Relaxed structures: Ge8S2Se3Te3

One point defect at a time was put into Ge8S2Se3Te3: Ge vacancy (site 5 of 8); Se vacancy (site 2 of 3); Te interstitial. The perfect cell has 32 atoms. Its lattice was held, and the atoms relaxed.

A neutral Ge vacancy (site 5 of 8) in Ge8S2Se3Te3 (Pm), 32-atom cell, relaxed in rVV10:
31
Lattice="0 -8.0796 0 8.9842 0 -0.0425 -0.0495 4.0398 11.6589" pbc="T T T"
S 2.822 -4.077 1.342
S 2.822 0.037 1.342
Te 7.583 -4.101 1.366
Te 7.583 0.061 1.366
Ge 0.876 -2.02 1.507
Ge 5.646 -2.02 1.514
Ge 1.327 -6.06 1.555
Se 5.596 -2.02 4.143
Se 1.122 -6.06 4.227
Se 1.043 -2.02 4.184
Se 5.605 -6.06 4.293
Ge 3.876 -4.101 4.261
Ge 8.326 -4.054 4.265
Ge 8.326 0.015 4.265
Ge 3.876 0.061 4.261
Te 3.63 -4.022 7.192
Te 8.137 -4.041 7.217
Te 3.63 -0.018 7.192
Te 8.137 0.002 7.217
Ge 5.608 2.02 7.284
Ge 1.184 -2.02 7.523
Ge 5.612 -2.02 7.603
Ge 1.186 2.02 7.566
S 5.795 2.02 9.923
S 5.74 -2.02 10.008
Se 1.207 -2.02 10.133
Ge 7.332 -4.079 10.186
Ge 7.332 0.04 10.186
Se 1.19 2.02 10.164
Ge 2.98 -4.028 10.581
Ge 2.98 -0.011 10.581

A neutral Se vacancy (site 2 of 3) in Ge8S2Se3Te3 (Pm), 32-atom cell, relaxed in rVV10:
31
Lattice="0 -8.0796 0 8.9842 0 -0.0425 -0.0495 4.0398 11.6589" pbc="T T T"
Ge 4.834 -2.02 1.404
Ge 0.601 -6.06 1.534
Te 6.676 -4.117 1.564
Ge 0.603 -2.02 1.618
Te 6.676 0.078 1.564
Ge 4.599 -6.06 1.659
S 2.191 -4.033 1.724
S 2.191 -0.006 1.724
Ge 3.092 -4.347 3.946
Ge 3.092 0.307 3.946
Se 4.467 -2.02 3.958
Se 0.14 -6.06 4.105
Se 0.17 -2.02 4.172
Ge 7.399 -4.022 4.302
Ge 7.399 -0.018 4.302
Te 4.371 -4.043 7.394
Te 8.87 -4.045 7.396
Te 4.371 0.003 7.394
Te 8.87 0.006 7.396
Ge 1.82 -2.02 7.499
Ge 6.318 -2.02 7.453
Ge 6.317 2.02 7.49
Ge 1.828 2.02 7.566
S 6.61 -2.02 9.871
S 6.625 2.02 9.911
Se 2.112 -2.02 10.073
Se 2.113 2.02 10.129
Ge 3.858 -4.022 10.224
Ge 8.177 -4.031 10.165
Ge 3.858 -0.018 10.224
Ge 8.177 -0.009 10.165

A neutral Te interstitial in Ge8S2Se3Te3 (Pm), 32-atom cell, relaxed in rVV10:
33
Lattice="0 -8.0796 0 8.9842 0 -0.0425 -0.0495 4.0398 11.6589" pbc="T T T"
Ge 4.634 -1.946 1.46
Ge 0.531 -6.086 1.559
Ge 4.677 -6.051 1.646
Ge 0.543 -2.039 1.573
Te 6.651 -0.001 1.588
S 2.111 -4.053 1.75
S 2.114 0.011 1.834
Te 6.564 -3.917 1.88
Se 4.263 -1.986 4.016
Se -0.01 -6.106 4.141
Se 0.026 -2 4.144
Se 4.329 -6.091 4.171
Ge 2.571 -4.044 4.18
Ge 2.552 0.018 4.274
Ge 7.222 -0.014 4.306
Ge 7.387 -4.04 4.588
Ge 6.163 -2.101 6.683
Te 4.279 -4.195 7.182
Te 0.222 -4.127 7.224
Ge 1.945 1.811 7.352
Ge 6.491 2.006 7.442
Ge 2.004 -1.993 7.536
Te 8.846 -0.176 7.516
Te 4.59 -0.03 7.584
S 6.64 -2.841 8.962
S 6.976 2.138 9.849
Ge 8.538 -4.059 9.883
Se 2.185 2.157 9.927
Ge 4.032 -4.04 9.995
Se 2.27 -2.039 10.103
Ge 8.711 0.44 10.224
Ge 3.927 0.013 10.372
Te 6.641 -1.273 10.836
